Hf2Nb2AlC3 (P-3m1)

Hf2Nb2AlC3 was modelled from Hf2W2AlC3 (P-3m1; itself made from Nb4AlC3 by substitution) by replacing W by Nb.

Method
Structure relaxed by PBE in the program Quantum ESPRESSO. Relaxed separately: the machine-learned potential MACE-MPA-0.

Computing times, on virtual CPUs of a shared server
Method | k-points | One run
PBE (Quantum ESPRESSO) | 11×11×1 | 7 min on 8 CPUs
revTPSS (VASP) | 11×11×1 | not given
MACE-MPA-0 | n/a | under 1 s on 1 CPU
One run is the wall time to compute the 16-atom cell from scratch, at fixed geometry with those k-points, plus any analysis of its bands, orbitals and charges, which differs between methods.

The formation energy's elemental references include diamond-cubic C. The density of states is a broadened average over interpolated bands, and can be 20% or more from the value at the Fermi level itself.

Structure
data_Hf2Nb2AlC3
_symmetry_space_group_name_H-M 'P-3m1'
_symmetry_Int_Tables_number 164
_cell_length_a 3.219
_cell_length_b 3.219
_cell_length_c 24.657
_cell_angle_alpha 90
_cell_angle_beta 90
_cell_angle_gamma 120
loop_
_atom_site_label
_atom_site_fract_x
_atom_site_fract_y
_atom_site_fract_z
C1 0.6667 0.3333 0.1119
C2 0.6667 0.3333 0.3945
C3 0 0 0.5
C4 0 0 0
Al1 0.3333 0.6667 0.2566
Hf1 0 0 0.1606
Hf2 0.3333 0.6667 0.0534
Nb1 0 0 0.3477
Nb2 0.3333 0.6667 0.4464

Properties
Property | Method and value
Formation energy (eV/atom) | PBE gives −0.742, MACE-MPA-0 gives −0.730
Volume per atom (Å³) | PBE gives 13.83, MACE-MPA-0 gives 13.80
Bulk modulus (GPa) | MACE-MPA-0 gives 215
Density of states within 0.4 eV of E_F (states/eV per atom) | PBE gives 0.26

It has no band gap in PBE, and the states at the Fermi level are mainly Nb d and Hf d.

Stability
At 0 K, MACE-MPA-0 finds no imaginary vibration in a supercell of 64 atoms.